Tetragonal AgAcPb2Se4 from first principles

This crystal was modelled from NaAcPb2S4 (I4/mmm) by replacing S by Se, then replacing Na by Ag.

r2SCAN: meta-GGA DFT (our DFT code), gave the structure
HSE06: hybrid DFT (VASP), at the r2SCAN geometry
PBEsol: plane-wave DFT (our DFT code), relaxed for itself

Computing times, on virtual CPUs of a shared AMD EPYC server
Method | k-points | One run
r2SCAN (our DFT code) | 6×6×6 | 1.7 min on 1 CPU
PBEsol (our DFT code) | 6×6×6 | 77 s on 1 CPU
r2SCAN+SOC (our DFT code) | 6×6×6 | 81 s on 4 CPUs
TASK (VASP) | 6×6×6 | not given
HSE06 (VASP) | 3×3×3 | not given
One run is the wall time to compute the 8-atom cell from scratch, at fixed geometry with those k-points, plus any analysis of its bands, orbitals and charges, which differs between methods.

A machine-learned potential finds that this structure, once disturbed, distorts and gains at least 20 meV per atom. Spin-orbit coupling is left out of the properties listed below, though the crystal holds Ac and Pb.

The crystal is tetragonal (I4/mmm). Its primitive cell in JSON:
{"lattice_angstrom": [[-3.0799, 3.0799, 6.1278], [3.0799, -3.0799, 6.1278], [3.0799, 3.0799, -6.1278]], "species": ["Ag", "Se", "Se", "Se", "Se", "Pb", "Pb", "Ac"], "fractional": [[0.0, 0.0, 0.0], [0.5, 0.0, 0.5], [0.0, 0.5, 0.5], [0.2444, 0.2444, 0.0], [0.7556, 0.7556, 0.0], [0.75, 0.25, 0.5], [0.25, 0.75, 0.5], [0.5, 0.5, 0.0]]}

Method | Band gap (eV) | Formation energy (eV/atom) | Volume per atom (Å³) | Bulk modulus (GPa)
r2SCAN | 0.98 | −1.059 | 29.06 | n/a
HSE06 | 1.12 | n/a | n/a | n/a
PBEsol | 0.46 | −0.849 | 27.79 | 56

In r2SCAN the gap is direct; the valence edge is mainly Se p and Pb s; the conduction edge is mainly Pb p. TASK in the program VASP disagrees on the band gap, giving 1.61 eV. PBEsol+SOC in the program VASP disagrees on the band gap, giving 0.05 eV.

At 0 K, r2SCAN finds it unstable, with imaginary vibration at the zone centre (down to 38i cm⁻¹).